Relaxed structures: NbBSi2

Biaxial strain was applied to NbBSi2 in the (0001) plane. Positive strain is tensile. Indices refer to the conventional cell of the ordered crystal (R3m). The atoms and the rest of the lattice relaxed, so that the only stress is the imposed one.

NbBSi2 (R3m), -1.5% biaxial strain in the (0001) plane, relaxed in PBEsol (GPAW):
{"group": "R3m", "cell": {"a": 3.072, "c": 19.61}, "sites": [["B", "3a", 0, 0, 0.4443], ["Nb", "3a", 0, 0, 0.0378], ["Si", "3a", 0, 0, 0.1672], ["Si", "3a", 0, 0, 0.6007]]}

NbBSi2 (R3m), +1.5% biaxial strain in the (0001) plane, relaxed in PBEsol (GPAW):
{"group": "R3m", "cell": {"a": 3.166, "c": 19.21}, "sites": [["B", "3a", 0, 0, 0.5555], ["Nb", "3a", 0, 0, 0.9622], ["Si", "3a", 0, 0, 0.4004], ["Si", "3a", 0, 0, 0.8319]]}

NbBSi2 (R3m), +3% biaxial strain in the (0001) plane, relaxed in PBEsol (GPAW):
{"group": "R3m", "cell": {"a": 3.212, "c": 18.959}, "sites": [["B", "3a", 0, 0, 0.4449], ["Nb", "3a", 0, 0, 0.0377], ["Si", "3a", 0, 0, 0.1688], ["Si", "3a", 0, 0, 0.5986]]}

NbBSi2 (R3m), +3% biaxial strain in the (0001) plane, other dimensions held, relaxed in PBEsol (GPAW):
{"group": "R3m", "cell": {"a": 3.212, "c": 19.417}, "sites": [["B", "3a", 0, 0, 0.4439], ["Nb", "3a", 0, 0, 0.0382], ["Si", "3a", 0, 0, 0.1676], ["Si", "3a", 0, 0, 0.6003]]}
